Mg2SnBr6 (C2/m)

The starting structure is that of MgBr2 (P-3m1), with 1/3 of the Mg replaced by Sn in one ordered arrangement.

The geometry is from PBE+D3(BJ) (VASP, 450 eV cutoff) under symmetry constraints. Single-point runs followed with the hybrid PBE0@PBE (GPAW). Values from the machine-learned potential PET-MAD-S 1.6+D3(BJ) follow a separate relaxation.

Computing times, on virtual CPUs of a shared server
Method | k-points | One run
PBE+D3(BJ) (VASP) | 6×6×3 | not given
r2SCAN+D3(BJ) (VASP) | 6×6×3 | not given
PBE0@PBE (GPAW) | 4×4×2 | 5.2 min on 4 CPUs
PET-MAD-S 1.6+D3(BJ) | n/a | under 1 s on 1 CPU
One run is the wall time to compute the 9-atom cell from scratch, at fixed geometry with those k-points, plus any analysis of its bands, orbitals and charges, which differs between methods.

The PBE0@PBE k-mesh misses a band edge, which was reached by a step of 0.15 eV along the PBE+D3(BJ) bands. The formation energy's elemental references include the Br2 molecule. In PBE+D3(BJ), the conduction edge lies off the points of symmetry and was only roughly located, which at times puts the electron mass 10% or more off.

Method | Band gap (eV) | Formation energy (eV/atom) | Volume per atom (Å³) | Harmonic-mean electron mass (m_e)
PBE+D3(BJ) | 2.65 | −1.467 | 29.27 | 1.169
PBE0@PBE | 4.08 | n/a | n/a | n/a
PET-MAD-S 1.6+D3(BJ) | n/a | −1.581 | 29.27 | n/a

In PBE+D3(BJ) the gap is indirect; the valence edge is mainly Br p and Sn s; the conduction edge is mainly Sn p and Br p.

At 0 K, PBE+D3(BJ) finds no imaginary vibration at the zone centre, though PET-MAD-S 1.6+D3(BJ) finds almost no stiffness against one strain.

The crystal is monoclinic, C2/m (No. 12), with a = 14.629 Å, b = 3.930 Å, c = 9.402 Å, β = 102.9°. Its sites are Mg 4i (0.3285, 0, 0.157); Br 4i (0.3446, 0, 0.446), 4i (0.0425, 0, 0.825), 4i (0.6987, 0, 0.133); Sn 2c (0, 0, 1/2).